Relaxed structures: Sr2PtZn

In Sr2PtZn, every Pt atom was replaced by Rh, Pd or Ir. Each began in the structure of Sr2PtZn, and the atoms and the lattice relaxed within its symmetry.

Sr2PtZn (R3m), relaxed in optB86b-vdW (VASP):
{"group": "R3m", "cell": {"a": 4.425, "c": 22.79}, "sites": [["Pt", "3a", 0, 0, 0.5815], ["Sr", "3a", 0, 0, 0.0007], ["Sr", "3a", 0, 0, 0.8281], ["Zn", "3a", 0, 0, 0.2475]]}

Sr2PtZn (R3m), relaxed in MS1 (VASP):
{"group": "R3m", "cell": {"a": 4.411, "c": 23.734}, "sites": [["Pt", "3a", 0, 0, 0.419], ["Sr", "3a", 0, 0, 0.0016], ["Sr", "3a", 0, 0, 0.17], ["Zn", "3a", 0, 0, 0.7517]]}

Sr2PtZn (R3m), relaxed in r2SCAN+rVV10+SOC (our DFT code):
{"group": "R3m", "cell": {"a": 4.388, "c": 23.371}, "sites": [["Pt", "3a", 0, 0, 0.4186], ["Sr", "3a", 0, 0, 0.0005], ["Sr", "3a", 0, 0, 0.1706], ["Zn", "3a", 0, 0, 0.7524]]}

Sr2PtZn (R3m), relaxed in LDA (SIESTA):
{"group": "R3m", "cell": {"a": 4.329, "c": 22.284}, "sites": [["Pt", "3a", 0, 0, 0.4183], ["Sr", "3a", 0, 0, 0.173], ["Sr", "3a", 0, 0, 0.9984], ["Zn", "3a", 0, 0, 0.7525]]}

Sr2RhZn (R3m), relaxed in r2SCAN+rVV10+SOC (our DFT code):
{"group": "R3m", "cell": {"a": 4.314, "c": 23.713}, "sites": [["Rh", "3a", 0, 0, 0.4187], ["Sr", "3a", 0, 0, 0.0007], ["Sr", "3a", 0, 0, 0.1705], ["Zn", "3a", 0, 0, 0.7523]]}

Sr2RhZn (R3m), relaxed in HSE06 (our DFT code):
{"group": "R3m", "cell": {"a": 4.366, "c": 23.996}, "sites": [["Rh", "3a", 0, 0, 0.4187], ["Sr", "3a", 0, 0, 0.002], ["Sr", "3a", 0, 0, 0.1692], ["Zn", "3a", 0, 0, 0.7523]]}

Sr2RhZn (R3m), relaxed in LDA (SIESTA):
{"group": "R3m", "cell": {"a": 4.241, "c": 22.586}, "sites": [["Rh", "3a", 0, 0, 0.5817], ["Sr", "3a", 0, 0, 0.0008], ["Sr", "3a", 0, 0, 0.8278], ["Zn", "3a", 0, 0, 0.2475]]}

Sr2PdZn (R3m), relaxed in r2SCAN+rVV10+SOC (our DFT code):
{"group": "R3m", "cell": {"a": 4.393, "c": 23.506}, "sites": [["Pd", "3a", 0, 0, 0.4185], ["Sr", "3a", 0, 0, 0.1724], ["Sr", "3a", 0, 0, 0.9988], ["Zn", "3a", 0, 0, 0.7525]]}

Sr2PdZn (R3m), relaxed in HSE06 (our DFT code):
{"group": "R3m", "cell": {"a": 4.473, "c": 23.599}, "sites": [["Pd", "3a", 0, 0, 0.5815], ["Sr", "3a", 0, 0, 0.0007], ["Sr", "3a", 0, 0, 0.828], ["Zn", "3a", 0, 0, 0.2475]]}

Sr2PdZn (R3m), relaxed in LDA (SIESTA):
{"group": "R3m", "cell": {"a": 4.295, "c": 22.636}, "sites": [["Pd", "3a", 0, 0, 0.5818], ["Sr", "3a", 0, 0, 0.0028], ["Sr", "3a", 0, 0, 0.8258], ["Zn", "3a", 0, 0, 0.2473]]}

Sr2IrZn (R3m), relaxed in optB86b-vdW (VASP):
{"group": "R3m", "cell": {"a": 4.361, "c": 23.049}, "sites": [["Ir", "3a", 0, 0, 0.4187], ["Sr", "3a", 0, 0, 0.001], ["Sr", "3a", 0, 0, 0.1701], ["Zn", "3a", 0, 0, 0.7524]]}

Sr2IrZn (R3m), relaxed in MS1 (VASP):
{"group": "R3m", "cell": {"a": 4.352, "c": 24.073}, "sites": [["Ir", "3a", 0, 0, 0.4189], ["Sr", "3a", 0, 0, 0.0036], ["Sr", "3a", 0, 0, 0.1678], ["Zn", "3a", 0, 0, 0.7519]]}

Sr2IrZn (R3m), relaxed in r2SCAN+rVV10+SOC (our DFT code):
{"group": "R3m", "cell": {"a": 4.326, "c": 23.701}, "sites": [["Ir", "3a", 0, 0, 0.5812], ["Sr", "3a", 0, 0, 0.8311], ["Sr", "3a", 0, 0, 0.9978], ["Zn", "3a", 0, 0, 0.2477]]}

Sr2IrZn (R3m), relaxed in HSE06 (our DFT code):
{"group": "R3m", "cell": {"a": 4.359, "c": 24.203}, "sites": [["Ir", "3a", 0, 0, 0.5812], ["Sr", "3a", 0, 0, 0.8324], ["Sr", "3a", 0, 0, 0.9964], ["Zn", "3a", 0, 0, 0.2477]]}

Sr2IrZn (R3m), relaxed in LDA (SIESTA):
{"group": "R3m", "cell": {"a": 4.274, "c": 22.378}, "sites": [["Ir", "3a", 0, 0, 0.4185], ["Sr", "3a", 0, 0, 0.0001], ["Sr", "3a", 0, 0, 0.1712], ["Zn", "3a", 0, 0, 0.7524]]}
